Relaxed structures: Sc5AlN6

In Sc5AlN6, one Sc atom in 10 (site 1 of 3) was replaced by Ti, In or Hf. All runs used one cell of 24 atoms, in which the atoms and the lattice relaxed.

Sc5AlN6 (C2/m), relaxed in r2SCAN (VASP):
{"group": "C2/m", "cell": {"a": 16.291, "b": 3.139, "c": 5.451, "beta": 109.27}, "sites": [["Al", "2a", 0, 0, 0], ["N", "4i", 0.0774, 0.5, 0.9221], ["N", "4i", 0.0814, 0, 0.4082], ["N", "4i", 0.2493, 0.5, 0.7525], ["Sc", "2d", 0, 0.5, 0.5], ["Sc", "4i", 0.1647, 0, 0.8342], ["Sc", "4i", 0.1648, 0.5, 0.3305]]}

Ti substituting for Sc (site 1 of 3) in Sc5AlN6 (C2/m), 1 in 10, relaxed in r2SCAN (VASP):
24
Lattice="0.0017 -6.232 0.0022 1.8182 3.1173 -5.1034 6.3006 -1.5615 5.0794" pbc="T T T"
Al 1.823 0.001 -5.099
N 2.7 -1.556 -3.958
N 2.648 1.557 -3.928
Sc 3.591 -3.114 -2.589
Sc 3.591 -0.004 -2.59
Sc 0.913 -4.673 -2.541
Sc 0.914 -1.557 -2.545
N 4.453 -4.676 -1.271
N 4.511 -1.558 -1.308
N 1.788 -3.163 -1.209
N 1.793 0.049 -1.209
Ti 2.692 -4.677 -0.024
Al 8.115 -4.676 -0.015
Sc 5.432 -3.118 -0.01
Sc 2.686 -1.559 -0.01
Sc 5.433 0 -0.011
N 3.584 -6.192 1.247
N 6.375 -4.668 1.237
N 3.579 -3.16 1.245
N 6.357 -1.568 1.244
Sc 4.523 -4.675 2.558
Sc 4.525 -1.558 2.561
N 5.464 -6.242 3.896
N 5.478 -3.112 3.89

Ti substituting for Sc (site 1 of 3) in Sc5AlN6 (C2/m), 1 in 10, relaxed in PBEsol (VASP):
24
Lattice="0.0017 -6.1909 0.0021 1.8081 3.0967 -5.0681 6.2588 -1.5512 5.0418" pbc="T T T"
Al 1.81 0.001 -5.063
N 2.688 -1.546 -3.926
N 2.637 1.547 -3.896
Sc 3.568 -3.093 -2.573
Sc 3.568 -0.004 -2.574
Sc 0.908 -4.643 -2.522
Sc 0.91 -1.547 -2.526
N 4.425 -4.645 -1.261
N 4.483 -1.548 -1.299
N 1.784 -3.141 -1.206
N 1.788 0.047 -1.207
Ti 2.685 -4.646 -0.025
Al 8.063 -4.645 -0.017
Sc 5.393 -3.097 -0.01
Sc 2.672 -1.549 -0.012
Sc 5.395 0 -0.012
N 3.56 -6.151 1.235
N 6.326 -4.638 1.232
N 3.556 -3.14 1.233
N 6.309 -1.557 1.238
Sc 4.495 -4.645 2.538
Sc 4.493 -1.548 2.541
N 5.424 -6.2 3.863
N 5.436 -3.091 3.856

In substituting for Sc (site 1 of 3) in Sc5AlN6 (C2/m), 1 in 10, relaxed in r2SCAN (VASP):
24
Lattice="0.0001 -6.3013 0 1.8308 3.1506 -5.1414 6.372 -1.5754 5.1289" pbc="T T T"
N 2.639 -1.578 -3.947
N 2.683 1.577 -3.928
Sc 0.917 -4.727 -2.557
Sc 3.632 -3.15 -2.608
Sc 0.916 -1.575 -2.571
Sc 3.634 -0.001 -2.608
N 1.757 -3.117 -1.283
N 4.541 -1.575 -1.317
N 1.749 -0.034 -1.28
N 4.597 1.576 -1.343
In 2.728 -4.726 -0.008
Sc 5.502 -3.149 -0.003
Sc 2.7 -1.576 -0.015
Al 8.176 -1.571 -0.01
Sc 5.503 -0.001 0
Al 8.187 1.57 -0.017
N 6.402 -4.73 1.247
N 6.429 -1.57 1.237
N 3.677 -3.115 1.332
N 3.675 -0.035 1.332
Sc 4.585 -4.726 2.591
Sc 4.579 -1.575 2.585
N 5.53 -6.295 3.936
N 5.525 -3.157 3.943

In substituting for Sc (site 1 of 3) in Sc5AlN6 (C2/m), 1 in 10, relaxed in PBEsol (VASP):
24
Lattice="0 -6.2643 -0.0001 1.8214 3.1321 -5.1082 6.3337 -1.5661 5.0937" pbc="T T T"
N 2.624 -1.569 -3.917
N 2.673 1.568 -3.897
Sc 3.612 -3.131 -2.593
Sc 0.911 -1.566 -2.555
Sc 3.615 0 -2.593
Sc 0.913 -4.699 -2.54
N 1.751 -3.094 -1.284
N 4.514 -1.566 -1.307
N 1.742 -0.039 -1.281
N 4.578 1.567 -1.338
In 2.718 -4.698 -0.009
Sc 5.465 -3.131 -0.004
Sc 2.69 -1.567 -0.016
Al 8.127 -1.561 -0.012
Sc 5.466 -0.001 -0.001
Al 8.137 1.56 -0.018
N 6.354 -4.703 1.242
N 6.386 -1.56 1.232
N 3.658 -3.091 1.325
N 3.656 -0.041 1.325
Sc 4.559 -4.698 2.574
Sc 4.554 -1.565 2.568
N 5.493 -6.257 3.905
N 5.487 -3.139 3.912

Hf substituting for Sc (site 1 of 3) in Sc5AlN6 (C2/m), 1 in 10, relaxed in r2SCAN (VASP):
24
Lattice="0.0018 -6.2724 0.0022 1.8291 3.1374 -5.1404 6.336 -1.5717 5.1152" pbc="T T T"
N 2.689 -1.565 -3.959
N 2.661 1.567 -3.959
Sc 3.616 -3.136 -2.599
Sc 0.916 -1.567 -2.569
Sc 3.615 -0.001 -2.6
N 4.508 -4.706 -1.298
N 4.54 -1.569 -1.316
N 1.786 -3.155 -1.246
N 1.789 0.019 -1.249
Hf 2.7 -4.706 -0.013
Sc 5.484 -3.13 -0.01
Sc 2.7 -1.57 -0.012
Al 8.148 -1.553 -0.017
Sc 5.475 -0.008 -0.014
Al 8.136 1.549 -0.018
N 6.41 -4.703 1.237
N 6.398 -1.574 1.241
N 3.618 -6.254 1.275
N 3.616 -3.158 1.274
Sc 7.243 -0.003 2.53
Sc 4.561 -4.706 2.592
Sc 4.555 -1.569 2.579
N 5.5 -6.28 3.925
N 5.505 -3.136 3.923

Hf substituting for Sc (site 1 of 3) in Sc5AlN6 (C2/m), 1 in 10, relaxed in PBEsol (VASP):
24
Lattice="0.0017 -6.2331 0.0021 1.8195 3.1177 -5.1067 6.2953 -1.5617 5.0792" pbc="T T T"
N 2.674 -1.556 -3.927
N 2.652 1.558 -3.927
Sc 3.594 -3.117 -2.583
Sc 0.91 -1.558 -2.552
Sc 3.593 -0.001 -2.584
N 4.486 -4.676 -1.291
N 4.513 -1.559 -1.307
N 1.779 -3.131 -1.246
N 1.781 0.015 -1.249
Hf 2.689 -4.676 -0.014
Sc 5.445 -3.111 -0.011
Sc 2.688 -1.56 -0.014
Al 8.097 -1.545 -0.021
Sc 5.438 -0.008 -0.015
Al 8.088 1.542 -0.021
N 6.361 -4.674 1.233
N 6.35 -1.563 1.236
N 3.597 -6.218 1.267
N 3.595 -3.135 1.266
Sc 7.198 -0.003 2.51
Sc 4.533 -4.677 2.573
Sc 4.527 -1.559 2.561
N 5.462 -6.24 3.893
N 5.465 -3.116 3.89
